Crystal record: WNi7 (Fm-3m)

WNi7 was modelled from WRh7 (Fm-3m) by replacing Rh by Cu, then replacing Cu by Ni.

How was it computed?
VASP relaxed the cell in r2SCAN, with PBE PAW potentials (Ni, W_sv), a 500 eV cutoff, Gaussian smearing of 0.1 eV. That geometry also served for PBEsol+SOC (VASP). A copy was also relaxed with PBEsol (Quantum ESPRESSO) and the machine-learned potential PET-OMat-S.

Computing times, on virtual CPUs of a shared Intel Xeon server
Method | k-points | One run
r2SCAN (VASP) | 9×9×9 | not given
PBEsol (Quantum ESPRESSO) | 9×9×9 | 4.4 min on 8 CPUs
PBEsol+SOC (VASP) | 9×9×9 | not given
OFR2 (VASP) | 9×9×9 | not given
PET-OMat-S | n/a | under 1 s on 1 CPU
PBEsol+DMFT (w2dynamics) | 14×14×14 | not given
One run is the wall time to compute the 8-atom cell from scratch, at fixed geometry with those k-points, plus any analysis of its bands, orbitals and charges, which differs between methods. DMFT's k-points and times are for primitive cells, which can have fewer atoms, and one run covers its bands and all the iterations of its loop.

r2SCAN tends to overstate a metal's moments. The density of states is a broadened average over interpolated bands, and can be 20% or more from the value at the Fermi level itself. The spins were started parallel, and another order may lie lower.

Where are the atoms?
The crystal is cubic (Fm-3m). Its primitive cell in POSCAR format:
WNi7
1.0
0 3.5442 3.5442
3.5442 0 3.5442
3.5442 3.5442 0
Ni W
7 1
Direct
0.5 0.5 0.5
0.5 0 0
0.5 0 0.5
0 0.5 0.5
0 0.5 0
0.5 0.5 0
0 0 0.5
0 0 0

What does the calculation predict?
Property | r2SCAN | PBEsol | PBEsol+SOC | PET-OMat-S
Formation energy (eV/atom) | 0.060 | 0.005 | n/a | 0.008
Spin moment per atom (μB) | 0.21 | 0.14 | 0.07 | n/a
Volume per atom (Å³) | 11.13 | 10.99 | n/a | 11.37
Bulk modulus (GPa) | n/a | n/a | n/a | 218
Density of states at E_F (states/eV per atom) | 0.85 | 1.05 | 1.16 | n/a

It has no band gap in r2SCAN, and the states at the Fermi level are mainly Ni d. Dynamical mean-field theory (PBEsol+DMFT in w2dynamics; U = 8.5 eV and J = 0.93 eV on Ni d) describes the paramagnet at 600 K. Such results depend on U and J. The paramagnet is a Fermi liquid. It has a mass enhancement of 1.9 and no large unscreened d moment.

What is known of its stability?
At 0 K, PET-OMat-S finds no imaginary vibration in a supercell of 64 atoms. In r2SCAN it is unstable against its elements.